Relaxed structures: BaAl4Se7

One point defect at a time was put into BaAl4Se7: Al vacancy (site 1 of 4); Se vacancy (site 4 of 7); Se interstitial. The perfect cell has 24 atoms. Its lattice was held, and the atoms relaxed.

BaAl4Se7 (Pc), relaxed in HSE06 (VASP):
{"group": "Pc", "cell": {"a": 7.684, "b": 6.581, "c": 14.868, "beta": 120.93}, "sites": [["Al", "2a", 0.0732, 0.361, 0.3184], ["Al", "2a", 0.3315, 0.1206, 0.824], ["Al", "2a", 0.5524, 0.3528, 0.3013], ["Al", "2a", 0.5636, 0.4723, 0.0406], ["Ba", "2a", 0.9984, 0.1313, 0.9985], ["Se", "2a", 0.0089, 0.0135, 0.2762], ["Se", "2a", 0.2359, 0.4214, 0.4994], ["Se", "2a", 0.2394, 0.4606, 0.7407], ["Se", "2a", 0.4599, 0.028, 0.2245], ["Se", "2a", 0.5677, 0.1228, 0.0058], ["Se", "2a", 0.7415, 0.4729, 0.7331], ["Se", "2a", 0.7717, 0.368, 0.4848]]}

BaAl4Se7 (Pc), relaxed in PBEsol (GPAW):
{"group": "Pc", "cell": {"a": 7.631, "b": 6.5, "c": 14.652, "beta": 121.2}, "sites": [["Al", "2a", 0.0721, 0.347, 0.3189], ["Al", "2a", 0.328, 0.1311, 0.8208], ["Al", "2a", 0.5561, 0.3388, 0.3027], ["Al", "2a", 0.5643, 0.4853, 0.0419], ["Ba", "2a", 0.9964, 0.1489, 0.9972], ["Se", "2a", 0.2357, 0.4765, 0.7369], ["Se", "2a", 0.2379, 0.3995, 0.5043], ["Se", "2a", 0.4615, 0.0132, 0.2196], ["Se", "2a", 0.5664, 0.1292, 0.007], ["Se", "2a", 0.7459, 0.4686, 0.7385], ["Se", "2a", 0.7823, 0.3527, 0.4902], ["Se", "2a", 0.9973, 0.0019, 0.7692]]}

BaAl4Se7 (Pc), relaxed in r2SCAN (VASP):
{"group": "Pc", "cell": {"a": 7.689, "b": 6.572, "c": 14.832, "beta": 121.04}, "sites": [["Al", "2a", 0.073, 0.3513, 0.3177], ["Al", "2a", 0.3293, 0.1297, 0.8215], ["Al", "2a", 0.5549, 0.3436, 0.303], ["Al", "2a", 0.5635, 0.4816, 0.0423], ["Ba", "2a", 0.9981, 0.1391, 0.9989], ["Se", "2a", 0.0057, 0.0056, 0.2708], ["Se", "2a", 0.2372, 0.4052, 0.5], ["Se", "2a", 0.2393, 0.4719, 0.7395], ["Se", "2a", 0.4652, 0.019, 0.2252], ["Se", "2a", 0.5607, 0.1321, 0.0046], ["Se", "2a", 0.744, 0.4767, 0.7363], ["Se", "2a", 0.7729, 0.3586, 0.4874]]}

A neutral Al vacancy (site 1 of 4) in BaAl4Se7 (Pc), 24-atom cell, spin-polarized, relaxed in HSE06 (VASP):
23
Lattice="0 -6.5812 0 -7.6838 0 0.0127 0.0208 0 -12.7539" pbc="T T T"
Se -1.582 -3.646 -12.695
Se -4.225 -0.812 -12.658
Ba -7.544 -0.66 -12.475
Al -3.862 -3.122 -12.187
Se -3.97 -3.574 -9.838
Se -1.934 -0.244 -9.703
Se -7.644 -3.585 -9.248
Se -5.77 -0.204 -9.184
Al -2.157 -2.459 -8.876
Al -0.151 -5.938 -8.434
Se -6.458 -2.776 -7.372
Ba -3.819 -5.667 -6.806
Se -2.577 -2.557 -6.529
Se -0.562 -5.878 -6.116
Al -0.497 -3.528 -5.839
Se -5.308 -6.325 -3.664
Se -7.569 -3.048 -3.502
Se -3.619 -2.962 -3.249
Se -1.514 -6.442 -2.6
Al -5.58 -4.236 -2.613
Al -1.727 -4.123 -2.247
Al -3.695 -0.722 -2.199
Se -5.88 -4.184 -0.282

A neutral Al vacancy (site 1 of 4) in BaAl4Se7 (Pc), 24-atom cell, spin-polarized, relaxed in PBEsol (GPAW):
23
Lattice="0 -6.4998 0 -7.6309 0 0.0125 0.0206 0 -12.533" pbc="T T T"
Se -4.158 -0.793 -12.415
Se -1.552 -3.721 -12.344
Ba -7.449 -0.765 -12.18
Al -3.847 -3.121 -11.977
Se -4.062 -3.472 -9.603
Se -1.986 -0.139 -9.597
Se -7.609 -3.437 -9.156
Se -5.705 -0.1 -9.187
Al -2.178 -2.348 -8.717
Al -0.129 -5.82 -8.345
Se -6.426 -2.648 -7.236
Ba -3.827 -5.561 -6.752
Se -2.622 -2.45 -6.368
Se -0.564 -5.803 -6.009
Al -0.518 -3.445 -5.727
Se -5.272 -6.335 -3.665
Se -7.484 -2.971 -3.392
Se -3.547 -3.017 -3.188
Se -1.403 -6.451 -2.576
Al -5.543 -4.259 -2.568
Al -1.648 -4.142 -2.153
Al -3.621 -0.758 -2.187
Se -5.892 -4.187 -0.228

A neutral Al vacancy (site 1 of 4) in BaAl4Se7 (Pc), 24-atom cell, spin-polarized, relaxed in r2SCAN (VASP):
23
Lattice="0 -6.5724 0 -7.6889 0 0.0123 0.0202 0 -12.708" pbc="T T T"
Se -1.596 -3.729 -12.619
Se -4.192 -0.841 -12.625
Ba -7.527 -0.722 -12.417
Al -3.865 -3.148 -12.133
Se -3.994 -3.503 -9.766
Se -1.947 -0.189 -9.687
Se -5.762 -0.077 -9.27
Se -7.64 -3.488 -9.218
Al -2.156 -2.391 -8.822
Al -0.137 -5.867 -8.454
Se -6.452 -2.724 -7.294
Ba -3.864 -5.636 -6.786
Se -2.576 -2.509 -6.479
Se -0.554 -5.849 -6.131
Al -0.496 -3.507 -5.8
Se -5.341 -6.374 -3.647
Se -7.574 -3.071 -3.453
Se -3.625 -3.03 -3.235
Se -1.512 -6.486 -2.628
Al -5.595 -4.284 -2.587
Al -1.727 -4.177 -2.228
Al -3.691 -0.775 -2.219
Se -5.888 -4.212 -0.25

A neutral Se vacancy (site 4 of 7) in BaAl4Se7 (Pc), 24-atom cell, relaxed in HSE06 (VASP):
23
Lattice="0 -6.5812 0 -7.6838 0 0.0127 0.0208 0 -12.7539" pbc="T T T"
Se -3.958 -0.753 -12.612
Al -3.825 -3.075 -12.155
Se -3.806 -3.329 -9.726
Se -6.116 -0.309 -9.69
Se -0.248 -3.737 -9.598
Al -5.954 -2.53 -8.858
Al -1.848 -2.011 -8.776
Al -0.477 -6.182 -8.675
Se -5.68 -2.688 -6.509
Se -2.221 -2.458 -6.433
Se -0.397 -5.819 -6.308
Ba -3.703 -5.566 -5.992
Al -0.141 -3.493 -5.939
Se -0.007 -3.117 -3.425
Se -5.729 -6.423 -3.257
Se -3.831 -3.015 -3.285
Se -1.831 -6.432 -3.062
Al -5.753 -4.211 -2.423
Al -1.916 -4.183 -2.347
Al -3.814 -0.772 -2.198
Ba -7.358 -0.88 -0.166
Se -5.936 -4.036 -0.08
Se -1.701 -3.869 -0.043

A neutral Se vacancy (site 4 of 7) in BaAl4Se7 (Pc), 24-atom cell, relaxed in PBEsol (GPAW):
23
Lattice="0 -6.4998 0 -7.6309 0 0.0125 0.0206 0 -12.533" pbc="T T T"
Se -1.653 -3.984 -12.513
Se -3.93 -0.808 -12.381
Al -3.804 -3.141 -11.929
Se -6.01 -0.174 -9.571
Se -0.222 -3.559 -9.477
Se -3.761 -3.312 -9.484
Al -5.878 -2.379 -8.679
Al -0.457 -5.978 -8.569
Al -1.847 -1.863 -8.641
Se -5.607 -2.5 -6.322
Se -2.242 -2.295 -6.286
Se -0.38 -5.662 -6.187
Ba -3.71 -5.452 -5.949
Al -0.142 -3.326 -5.82
Se -5.736 -6.447 -3.27
Se -3.809 -3.083 -3.273
Se -0.014 -3.054 -3.297
Se -1.79 -6.463 -3.096
Al -5.732 -4.256 -2.368
Al -1.901 -4.24 -2.301
Al -3.795 -0.837 -2.199
Ba -7.349 -0.985 -0.187
Se -5.935 -4.112 -0.014

A neutral Se vacancy (site 4 of 7) in BaAl4Se7 (Pc), 24-atom cell, relaxed in r2SCAN (VASP):
23
Lattice="0 -6.5724 0 -7.6889 0 0.0123 0.0202 0 -12.708" pbc="T T T"
Se -3.934 -0.819 -12.585
Al -3.831 -3.135 -12.095
Se -3.798 -3.302 -9.655
Se -0.214 -3.627 -9.592
Se -6.064 -0.22 -9.634
Al -5.93 -2.444 -8.804
Al -1.836 -1.935 -8.754
Al -0.451 -6.079 -8.669
Se -5.689 -2.596 -6.453
Se -2.217 -2.376 -6.411
Se -0.382 -5.73 -6.301
Ba -3.75 -5.568 -6.046
Al -0.144 -3.41 -5.882
Se -0.018 -3.136 -3.366
Se -5.758 -6.47 -3.254
Se -3.842 -3.082 -3.285
Se -1.848 -6.483 -3.101
Al -5.765 -4.266 -2.405
Al -1.931 -4.253 -2.342
Al -3.827 -0.831 -2.222
Se -5.942 -4.097 -0.06
Ba -7.407 -0.936 -0.145
Se -1.729 -3.988 -0.029

A neutral Se interstitial in BaAl4Se7 (Pc), 24-atom cell, relaxed in HSE06 (VASP):
25
Lattice="0 -6.5812 0 -7.6838 0 0.0127 0.0208 0 -12.7539" pbc="T T T"
Se -1.817 -3.792 -12.742
Ba -7.509 -1.064 -12.452
Al -4.059 -3.195 -12.294
Se -3.966 -3.451 -9.817
Se -0.041 -3.461 -9.781
Se -1.958 -0.112 -9.813
Se -5.727 -0.084 -9.649
Al -2 -2.297 -8.949
Al -0.046 -5.732 -8.804
Al -5.845 -2.277 -8.812
Se -2.268 -2.649 -6.636
Se -7.636 -5.704 -6.461
Se -5.73 -2.409 -6.472
Ba -4.309 -5.581 -6.416
Al -0.13 -3.422 -5.925
Se -2.187 -0.656 -4.37
Se -5.874 -0.007 -3.523
Se -3.984 -3.367 -3.379
Se -0.028 -3.184 -3.444
Al -3.953 -1.009 -2.6
Al -5.892 -4.517 -2.457
Al -1.967 -4.045 -2.308
Se -1.75 -6.377 -2.197
Se -4.361 -0.983 -0.203
Se -6.09 -4.354 -0.121

A neutral Se interstitial in BaAl4Se7 (Pc), 24-atom cell, relaxed in PBEsol (GPAW):
25
Lattice="0 -6.4998 0 -7.6309 0 0.0125 0.0206 0 -12.533" pbc="T T T"
Se -1.797 -3.832 -12.443
Ba -7.462 -1.095 -12.268
Al -4.047 -3.191 -12.068
Se -1.99 -0.037 -9.706
Se -3.948 -3.462 -9.594
Se -0.034 -3.362 -9.64
Se -5.656 -0.029 -9.532
Al -2.007 -2.215 -8.82
Al -0.05 -5.631 -8.671
Al -5.792 -2.202 -8.632
Se -2.299 -2.606 -6.5
Ba -4.269 -5.489 -6.359
Se -7.572 -5.629 -6.319
Se -5.658 -2.309 -6.285
Al -0.126 -3.335 -5.79
Se -2.148 -0.714 -4.418
Se -5.85 -0.053 -3.513
Se -3.963 -3.37 -3.349
Se -0.026 -3.068 -3.321
Al -3.892 -1.009 -2.575
Al -5.879 -4.5 -2.399
Se -1.678 -6.357 -2.193
Al -1.956 -4.028 -2.242
Se -4.307 -0.955 -0.166
Se -6.109 -4.338 -0.057

A neutral Se interstitial in BaAl4Se7 (Pc), 24-atom cell, relaxed in r2SCAN (VASP):
25
Lattice="0 -6.5724 0 -7.6889 0 0.0123 0.0202 0 -12.708" pbc="T T T"
Se -1.83 -3.826 -12.677
Ba -7.51 -1.078 -12.437
Al -4.066 -3.213 -12.231
Se -3.975 -3.442 -9.757
Se -0.042 -3.426 -9.752
Se -1.984 -0.081 -9.773
Se -5.745 -0.065 -9.631
Al -2.006 -2.27 -8.923
Al -0.057 -5.698 -8.784
Al -5.853 -2.25 -8.774
Se -2.261 -2.636 -6.611
Se -7.637 -5.675 -6.443
Ba -4.288 -5.568 -6.44
Se -5.734 -2.376 -6.435
Al -0.122 -3.398 -5.882
Se -2.189 -0.661 -4.389
Se -5.884 -0.026 -3.507
Se -3.981 -3.385 -3.374
Se -0.03 -3.182 -3.404
Al -3.946 -1.02 -2.603
Al -5.892 -4.527 -2.446
Al -1.973 -4.063 -2.289
Se -1.751 -6.39 -2.189
Se -4.347 -1.002 -0.196
Se -6.093 -4.371 -0.11
